Trigonal BaSr2Hf3O9 from first principles

This crystal was built from BaSr2Ti3O9 (P-3m1; itself made from SrTiO3 by substitution) by replacing Ti by Hf.

We optimised the atoms and lattice with plane-wave PBEsol in our DFT code, keeping the symmetry. We then ran the hybrid HSE06 (VASP) on the result. For comparison we relaxed it with the machine-learned potential MACE-MPA-0+D3(BJ).

Computing times, on virtual CPUs of a shared Intel Xeon (Granite Rapids) server
Method | k-points | One run
PBEsol (our DFT code) | 5×5×4 | 31 s on 1 CPU
r2SCAN (our DFT code) | 5×5×4 | 56 s on 1 CPU
HSE06 (VASP) | 3×3×2 | not given
MACE-MPA-0+D3(BJ) | n/a | under 1 s on 1 CPU
One run is the wall time to compute the 15-atom cell from scratch, at fixed geometry with those k-points, plus any analysis of its bands, orbitals and charges, which differs between methods.

A machine-learned potential finds that this structure, once disturbed, distorts and gains at least 7 meV per atom.

{"space_group": "P-3m1 (No. 164)", "abc_angstrom": [5.832, 5.832, 7.14], "angles": [90, 90, 120], "sites": [["O", "6i", 0.3364, 0.1682, 0.1634], ["O", "3f", 0, 0.5, 0.5], ["Hf", "2d", 0.6667, 0.3333, 0.3337], ["Hf", "1a", 0, 0, 0], ["Sr", "2d", 0.3333, 0.6667, 0.159], ["Ba", "1b", 0, 0, 0.5]]}

Hf has 6 O at 2.06 Å.

Property | Method and value
Band gap (eV) | PBEsol gives 3.66, HSE06 gives 5.22
Formation energy (eV/atom) | PBEsol gives −3.394, MACE-MPA-0+D3(BJ) gives −3.615
Volume per atom (Å³) | PBEsol gives 14.02, MACE-MPA-0+D3(BJ) gives 14.20
Bulk modulus (GPa) | MACE-MPA-0+D3(BJ) gives 168
Harmonic-mean electron mass (m_e) | PBEsol gives 0.464
Highest TO phonon at Γ (cm⁻¹) | PBEsol gives 826, MACE-MPA-0+D3(BJ) gives 811

In PBEsol the gap is indirect; the valence edge is mainly O p; the conduction edge is mainly Hf d.

At 0 K, PBEsol finds it unstable, with imaginary vibration at the zone centre (down to 126i cm⁻¹).